Computed properties of RuCo7 (Amm2)

The starting structure is that of Co (P6_3/mmc), with 1/8 of the Co replaced by Ru in one ordered arrangement.

How was it computed?
The geometry is from PBE (VASP, 450 eV cutoff) under symmetry constraints. Values from the machine-learned potential SevenNet-l3i5 follow a separate relaxation.

Computing times, on virtual CPUs of a shared server
Method | k-points | One run
PBE (VASP) | 14×6×6 | 3.7 min on 8 CPUs
SevenNet-l3i5 | n/a | under 1 s on 1 CPU
One run is the wall time to compute the 8-atom cell from scratch, at fixed geometry with those k-points, plus any analysis of its bands, orbitals and charges, which differs between methods.

The density of states is a broadened average over interpolated bands, and can be 20% or more from the value at the Fermi level itself. The spins were started parallel, and another order may lie lower. The k-mesh alone can make changes of about 3% in the density of states, so its trend here is hardly resolved.

What does the calculation predict?
Property | PBE | SevenNet-l3i5
Formation energy (eV/atom) | 0.065 | 0.049
Spin moment per atom (μB) | 1.38 | n/a
Volume per atom (Å³) | 11.25 | 11.40
Bulk modulus (GPa) | n/a | 137
Density of states at E_F (states/eV per atom) | 1.09 | n/a

It has no band gap in PBE, and the states at the Fermi level are mainly Co d.

What is known of its stability?
At 0 K, SevenNet-l3i5 finds no imaginary vibration in a supercell of 32 atoms. In PBE it is unstable against its elements.

Where are the atoms?
data_RuCo7
_symmetry_space_group_name_H-M 'Amm2'
_symmetry_Int_Tables_number 38
_cell_length_a 2.53
_cell_length_b 8.137
_cell_length_c 8.739
_cell_angle_alpha 90
_cell_angle_beta 90
_cell_angle_gamma 90
loop_
_atom_site_label
_atom_site_fract_x
_atom_site_fract_y
_atom_site_fract_z
Co1 0.5 0.2472 0.2896
Co2 0 0 0.7034
Co3 0 0.2554 0.043
Co4 0 0 0.2143
Co5 0.5 0 0.4579
Ru1 0.5 0 0.9593